Relaxed structures: Si5C

Hydrostatic pressure was applied to Si5C. The atoms and the lattice relaxed at each pressure.

Si5C (P3m1), relaxed in SCAN+rVV10 (VASP):
{"group": "P3m1", "cell": {"a": 3.588, "c": 8.942}, "sites": [["C", "1a", 0, 0, 0.245], ["Si", "1a", 0, 0, 0.0309], ["Si", "1b", "1/3", "2/3", 0.3079], ["Si", "1b", "1/3", "2/3", 0.5688], ["Si", "1c", "2/3", "1/3", 0.6686], ["Si", "1c", "2/3", "1/3", 0.9289]]}

Si5C (P3m1), relaxed in HSEsol (our DFT code):
{"group": "P3m1", "cell": {"a": 3.568, "c": 8.943}, "sites": [["C", "1a", 0, 0, 0.2454], ["Si", "1a", 0, 0, 0.0324], ["Si", "1b", "1/3", "2/3", 0.3067], ["Si", "1b", "1/3", "2/3", 0.5675], ["Si", "1c", "2/3", "1/3", 0.669], ["Si", "1c", "2/3", "1/3", 0.929]]}

Si5C (P3m1), at 2 GPa, relaxed in r2SCAN (our DFT code):
{"group": "P3m1", "cell": {"a": 3.571, "c": 8.942}, "sites": [["C", "1a", 0, 0, 0.2455], ["Si", "1a", 0, 0, 0.0321], ["Si", "1b", "1/3", "2/3", 0.3073], ["Si", "1b", "1/3", "2/3", 0.5676], ["Si", "1c", "2/3", "1/3", 0.6689], ["Si", "1c", "2/3", "1/3", 0.9286]]}

Si5C (P3m1), at 2 GPa, relaxed in PBEsol (our DFT code):
{"group": "P3m1", "cell": {"a": 3.54, "c": 8.973}, "sites": [["C", "1a", 0, 0, 0.2469], ["Si", "1a", 0, 0, 0.0347], ["Si", "1b", "1/3", "2/3", 0.3058], ["Si", "1b", "1/3", "2/3", 0.5652], ["Si", "1c", "2/3", "1/3", 0.6699], ["Si", "1c", "2/3", "1/3", 0.9276]]}

Si5C (P3m1), at 2 GPa, relaxed in LDA (VASP):
{"group": "P3m1", "cell": {"a": 3.528, "c": 8.937}, "sites": [["C", "1a", 0, 0, 0.2466], ["Si", "1a", 0, 0, 0.0345], ["Si", "1b", "1/3", "2/3", 0.306], ["Si", "1b", "1/3", "2/3", 0.5654], ["Si", "1c", "2/3", "1/3", 0.6699], ["Si", "1c", "2/3", "1/3", 0.9277]]}

Si5C (P3m1), at 2 GPa, relaxed in SCAN+rVV10 (VASP):
{"group": "P3m1", "cell": {"a": 3.563, "c": 8.907}, "sites": [["C", "1a", 0, 0, 0.2457], ["Si", "1a", 0, 0, 0.0316], ["Si", "1b", "1/3", "2/3", 0.3076], ["Si", "1b", "1/3", "2/3", 0.5679], ["Si", "1c", "2/3", "1/3", 0.6687], ["Si", "1c", "2/3", "1/3", 0.9284]]}

Si5C (P3m1), at 2 GPa, relaxed in HSE06 (our DFT code):
{"group": "P3m1", "cell": {"a": 3.564, "c": 8.932}, "sites": [["C", "1a", 0, 0, 0.2456], ["Si", "1a", 0, 0, 0.0323], ["Si", "1b", "1/3", "2/3", 0.3068], ["Si", "1b", "1/3", "2/3", 0.5674], ["Si", "1c", "2/3", "1/3", 0.669], ["Si", "1c", "2/3", "1/3", 0.9289]]}

Si5C (P3m1), at 2 GPa, relaxed in HSEsol (our DFT code):
{"group": "P3m1", "cell": {"a": 3.545, "c": 8.909}, "sites": [["C", "1a", 0, 0, 0.246], ["Si", "1a", 0, 0, 0.0328], ["Si", "1b", "1/3", "2/3", 0.3066], ["Si", "1b", "1/3", "2/3", 0.5668], ["Si", "1c", "2/3", "1/3", 0.6692], ["Si", "1c", "2/3", "1/3", 0.9286]]}

Si5C (P3m1), at 4 GPa, relaxed in r2SCAN (our DFT code):
{"group": "P3m1", "cell": {"a": 3.546, "c": 8.912}, "sites": [["C", "1a", 0, 0, 0.2461], ["Si", "1a", 0, 0, 0.0327], ["Si", "1b", "1/3", "2/3", 0.307], ["Si", "1b", "1/3", "2/3", 0.5668], ["Si", "1c", "2/3", "1/3", 0.6692], ["Si", "1c", "2/3", "1/3", 0.9282]]}

Si5C (P3m1), at 4 GPa, relaxed in PBEsol (our DFT code):
{"group": "P3m1", "cell": {"a": 3.514, "c": 8.947}, "sites": [["C", "1a", 0, 0, 0.2474], ["Si", "1a", 0, 0, 0.0353], ["Si", "1b", "1/3", "2/3", 0.3055], ["Si", "1b", "1/3", "2/3", 0.5643], ["Si", "1c", "2/3", "1/3", 0.6702], ["Si", "1c", "2/3", "1/3", 0.9271]]}

Si5C (P3m1), at 4 GPa, relaxed in LDA (VASP):
{"group": "P3m1", "cell": {"a": 3.503, "c": 8.911}, "sites": [["C", "1a", 0, 0, 0.2472], ["Si", "1a", 0, 0, 0.0351], ["Si", "1b", "1/3", "2/3", 0.3057], ["Si", "1b", "1/3", "2/3", 0.5646], ["Si", "1c", "2/3", "1/3", 0.6702], ["Si", "1c", "2/3", "1/3", 0.9272]]}

Si5C (P3m1), at 4 GPa, relaxed in SCAN+rVV10 (VASP):
{"group": "P3m1", "cell": {"a": 3.538, "c": 8.878}, "sites": [["C", "1a", 0, 0, 0.2465], ["Si", "1a", 0, 0, 0.0325], ["Si", "1b", "1/3", "2/3", 0.3073], ["Si", "1b", "1/3", "2/3", 0.5669], ["Si", "1c", "2/3", "1/3", 0.6688], ["Si", "1c", "2/3", "1/3", 0.9279]]}

Si5C (P3m1), at 4 GPa, relaxed in HSE06 (our DFT code):
{"group": "P3m1", "cell": {"a": 3.542, "c": 8.899}, "sites": [["C", "1a", 0, 0, 0.2461], ["Si", "1a", 0, 0, 0.0327], ["Si", "1b", "1/3", "2/3", 0.3066], ["Si", "1b", "1/3", "2/3", 0.5668], ["Si", "1c", "2/3", "1/3", 0.6692], ["Si", "1c", "2/3", "1/3", 0.9285]]}

Si5C (P3m1), at 4 GPa, relaxed in HSEsol (our DFT code):
{"group": "P3m1", "cell": {"a": 3.522, "c": 8.879}, "sites": [["C", "1a", 0, 0, 0.2465], ["Si", "1a", 0, 0, 0.0333], ["Si", "1b", "1/3", "2/3", 0.3063], ["Si", "1b", "1/3", "2/3", 0.5662], ["Si", "1c", "2/3", "1/3", 0.6694], ["Si", "1c", "2/3", "1/3", 0.9282]]}

Si5C (P3m1), at 6 GPa, relaxed in r2SCAN (our DFT code):
{"group": "P3m1", "cell": {"a": 3.522, "c": 8.886}, "sites": [["C", "1a", 0, 0, 0.2466], ["Si", "1a", 0, 0, 0.0334], ["Si", "1b", "1/3", "2/3", 0.3067], ["Si", "1b", "1/3", "2/3", 0.5661], ["Si", "1c", "2/3", "1/3", 0.6695], ["Si", "1c", "2/3", "1/3", 0.9277]]}

Si5C (P3m1), at 6 GPa, relaxed in PBEsol (our DFT code):
{"group": "P3m1", "cell": {"a": 3.489, "c": 8.925}, "sites": [["C", "1a", 0, 0, 0.248], ["Si", "1a", 0, 0, 0.0361], ["Si", "1b", "1/3", "2/3", 0.3053], ["Si", "1b", "1/3", "2/3", 0.5635], ["Si", "1c", "2/3", "1/3", 0.6706], ["Si", "1c", "2/3", "1/3", 0.9266]]}

Si5C (P3m1), at 6 GPa, relaxed in LDA (VASP):
{"group": "P3m1", "cell": {"a": 3.478, "c": 8.89}, "sites": [["C", "1a", 0, 0, 0.2477], ["Si", "1a", 0, 0, 0.0358], ["Si", "1b", "1/3", "2/3", 0.3054], ["Si", "1b", "1/3", "2/3", 0.5637], ["Si", "1c", "2/3", "1/3", 0.6706], ["Si", "1c", "2/3", "1/3", 0.9267]]}

Si5C (P3m1), at 6 GPa, relaxed in SCAN+rVV10 (VASP):
{"group": "P3m1", "cell": {"a": 3.514, "c": 8.852}, "sites": [["C", "1a", 0, 0, 0.2472], ["Si", "1a", 0, 0, 0.0334], ["Si", "1b", "1/3", "2/3", 0.3071], ["Si", "1b", "1/3", "2/3", 0.5659], ["Si", "1c", "2/3", "1/3", 0.669], ["Si", "1c", "2/3", "1/3", 0.9274]]}

Si5C (P3m1), at 6 GPa, relaxed in HSE06 (our DFT code):
{"group": "P3m1", "cell": {"a": 3.52, "c": 8.87}, "sites": [["C", "1a", 0, 0, 0.2466], ["Si", "1a", 0, 0, 0.0332], ["Si", "1b", "1/3", "2/3", 0.3064], ["Si", "1b", "1/3", "2/3", 0.5662], ["Si", "1c", "2/3", "1/3", 0.6694], ["Si", "1c", "2/3", "1/3", 0.9281]]}

Si5C (P3m1), at 6 GPa, relaxed in HSEsol (our DFT code):
{"group": "P3m1", "cell": {"a": 3.5, "c": 8.854}, "sites": [["C", "1a", 0, 0, 0.247], ["Si", "1a", 0, 0, 0.0339], ["Si", "1b", "1/3", "2/3", 0.3061], ["Si", "1b", "1/3", "2/3", 0.5655], ["Si", "1c", "2/3", "1/3", 0.6697], ["Si", "1c", "2/3", "1/3", 0.9278]]}
